Relaxed structures: Hf3Zn2

Films of Hf3Zn2 with (101) faces were cut to different thicknesses. Each has the bulk's composition, and bare surfaces. Indices refer to the conventional cell of the ordered crystal (P4/mmm). On the cubic axes of the simpler crystal in which Zn and Hf aren't told apart, (101) is of the type {510}. The in-plane lattice was held at the bulk's, and all atoms relaxed.

The (101) surface of Hf3Zn2 (P4/mmm), 6.3 Å film, relaxed in r2SCAN:
20
Lattice="17.9262 0 0 0 3.2522 0 0 0 18.7399" pbc="T T F"
Zn 0.942 1.626 6.102
Zn 4.428 1.626 6.589
Hf 11.103 0 7.091
Hf 14.04 0 7.434
Hf 2.507 0 7.717
Hf 17.238 0 7.744
Hf 8.822 1.626 8.136
Hf 5.876 0 8.496
Zn 12.376 1.626 9.061
Zn 15.302 1.626 9.288
Zn 0.867 1.626 9.451
Zn 3.793 1.626 9.679
Hf 10.293 0 10.244
Hf 7.347 1.626 10.604
Hf 13.662 0 11.023
Hf 16.857 0 10.996
Hf 2.128 0 11.306
Hf 5.065 0 11.649
Zn 11.74 1.626 12.151
Zn 15.226 1.626 12.638

The (101) surface of Hf3Zn2 (P4/mmm), 6.3 Å film, relaxed in PBEsol:
20
Lattice="17.824 0 0 0 3.2222 0 0 0 18.7399" pbc="T T F"
Zn 0.869 1.611 6.083
Zn 4.429 1.611 6.62
Hf 11.068 0 7.13
Hf 13.983 0 7.454
Hf 2.459 0 7.69
Hf 17.099 0 7.754
Hf 8.76 1.611 8.135
Hf 5.854 0 8.526
Zn 12.341 1.611 9.097
Zn 15.217 1.611 9.311
Zn 0.86 1.611 9.429
Zn 3.736 1.611 9.642
Hf 10.223 0 10.214
Hf 7.317 1.611 10.605
Hf 13.617 0 11.049
Hf 16.802 0 10.986
Hf 2.094 0 11.286
Hf 5.008 0 11.61
Zn 11.648 1.611 12.12
Zn 15.208 1.611 12.657

The (101) surface of Hf3Zn2 (P4/mmm), 12.7 Å film, relaxed in r2SCAN:
40
Lattice="17.9262 0 0 0 3.2522 0 0 0 25.0782" pbc="T T F"
Zn 1.478 1.626 6.317
Hf 10.855 0 6.725
Zn 4.719 1.626 7.003
Hf 13.951 0 7.18
Hf 17.455 0 7.648
Hf 8.496 1.626 7.858
Hf 2.739 0 8.163
Zn 12.171 1.626 8.604
Zn 15.443 1.626 8.869
Hf 5.977 0 8.982
Zn 0.831 1.626 9.548
Hf 10.162 0 9.799
Zn 3.922 1.626 10.224
Hf 13.577 0 10.389
Hf 16.766 0 10.849
Hf 7.798 1.626 10.943
Hf 2.026 0 11.528
Zn 11.623 1.626 11.649
Hf 5.4 0 12.149
Zn 14.944 1.626 12.27
Zn 0.053 1.626 12.808
Hf 9.597 0 12.93
Zn 3.374 1.626 13.43
Hf 12.971 0 13.55
Hf 7.199 1.626 14.136
Hf 16.157 0 14.23
Hf 1.42 0 14.689
Zn 11.075 1.626 14.854
Hf 4.835 0 15.279
Zn 14.166 1.626 15.53
Hf 9.02 0 16.096
Zn 17.48 1.626 16.209
Zn 2.826 1.626 16.474
Hf 12.257 0 16.915
Hf 6.501 1.626 17.22
Hf 15.468 0 17.43
Hf 1.046 0 17.898
Zn 10.278 1.626 18.075
Hf 4.142 0 18.353
Zn 13.519 1.626 18.761

The (101) surface of Hf3Zn2 (P4/mmm), 12.7 Å film, relaxed in PBEsol:
40
Lattice="17.824 0 0 0 3.2222 0 0 0 25.0782" pbc="T T F"
Zn 1.479 1.611 6.38
Hf 10.796 0 6.785
Zn 4.682 1.611 7.04
Hf 13.85 0 7.215
Hf 17.346 0 7.691
Hf 8.446 1.611 7.904
Hf 2.733 0 8.235
Zn 12.093 1.611 8.659
Zn 15.335 1.611 8.893
Hf 5.954 0 9.003
Zn 0.815 1.611 9.575
Hf 10.09 0 9.83
Zn 3.933 1.611 10.274
Hf 13.497 0 10.42
Hf 16.663 0 10.85
Hf 7.736 1.611 10.939
Hf 2.018 0 11.537
Zn 11.54 1.611 11.663
Hf 5.404 0 12.172
Zn 14.869 1.611 12.283
Zn 0.043 1.611 12.796
Hf 9.507 0 12.907
Zn 3.371 1.611 13.415
Hf 12.893 0 13.541
Hf 7.175 1.611 14.14
Hf 16.072 0 14.228
Hf 1.414 0 14.658
Zn 10.978 1.611 14.804
Hf 4.821 0 15.248
Zn 14.097 1.611 15.503
Hf 8.957 0 16.075
Zn 17.4 1.611 16.185
Zn 2.818 1.611 16.419
Hf 12.179 0 16.843
Hf 6.465 1.611 17.175
Hf 15.389 0 17.387
Hf 1.062 0 17.863
Zn 10.229 1.611 18.038
Hf 4.116 0 18.293
Zn 13.432 1.611 18.698
